Relaxed structures from a DFT study of InGaZnO4 (R3m) with Ti on 11.1% of the Ga sites (1.4×10²¹ cm⁻³); crystal with Ga and Zn in separate layers, periodic array of neutral dopants, at the undoped r2SCAN lattice

They can include metastable forms, forms that only their symmetry keeps from distorting, and reference structures, such as a clean host or a free molecule. Many lattices were held, and may come from another functional.

A doped cell (8 Ga, 9 In, 36 O, 1 Ti and 9 Zn atoms), relaxed in r2SCAN on the undoped crystal's lattice:
63
Lattice="-4.966 8.6013 0 9.932 0 0 4.966 -0.9557 -8.5883" pbc="T T T"
O 4.971 0.937 -8.018
O 11.583 0.937 -8.018
O 8.277 0.959 -8.035
O 3.311 3.822 -8.04
O 6.641 3.83 -8.023
O 9.912 3.83 -8.023
O 1.639 6.7 -8.023
O 4.983 6.7 -8.023
O 8.277 6.686 -8.039
Ga 4.967 0.978 -6.057
Ga 8.276 0.959 -6.066
Ga 11.586 0.978 -6.057
O 3.311 1.914 -6.087
O 6.621 1.912 -6.078
O 9.932 1.912 -6.078
Ga 3.311 3.821 -6.065
Ga 6.605 3.811 -6.06
Ga 9.948 3.811 -6.06
O 1.657 4.774 -6.087
O 4.964 4.774 -6.087
O 8.277 4.823 -6.073
Ga 1.673 6.678 -6.063
Ga 4.949 6.678 -6.063
Ti 8.277 6.688 -6.064
O -0.041 7.623 -6.071
O 3.311 7.646 -6.081
O 6.662 7.623 -6.071
O 1.658 0.937 -4.116
O 4.963 0.938 -4.116
O 8.277 0.961 -4.118
O -0.022 3.836 -4.117
O 3.311 3.82 -4.113
O 6.643 3.836 -4.117
O -1.655 6.685 -4.11
O 1.633 6.698 -4.125
O 4.987 6.697 -4.125
In 3.311 7.648 -3.07
In 3.311 1.912 -3.032
In 6.624 1.914 -3.047
In 9.93 1.914 -3.047
In 1.652 4.777 -3.049
In 4.969 4.777 -3.049
In 8.277 4.768 -2.982
In 0.006 7.649 -3.004
In 6.615 7.649 -3.003
O 3.31 -0.005 -1.97
O 6.634 0.001 -1.992
O 9.919 0.001 -1.992
O 1.648 2.868 -1.983
O 4.973 2.867 -1.983
O 8.277 2.852 -1.965
O 0.006 5.738 -1.97
O 3.311 5.744 -2.008
O 6.616 5.738 -1.97
Zn 6.61 0.011 -0.052
Zn 9.944 0.011 -0.051
Zn 3.311 5.715 -0.064
Zn 3.311 0.005 -0.001
Zn 1.656 2.867 -0.015
Zn 4.966 2.867 -0.015
Zn 8.277 2.859 -0.001
Zn 0.005 5.733 -0.001
Zn 6.616 5.733 -0.001
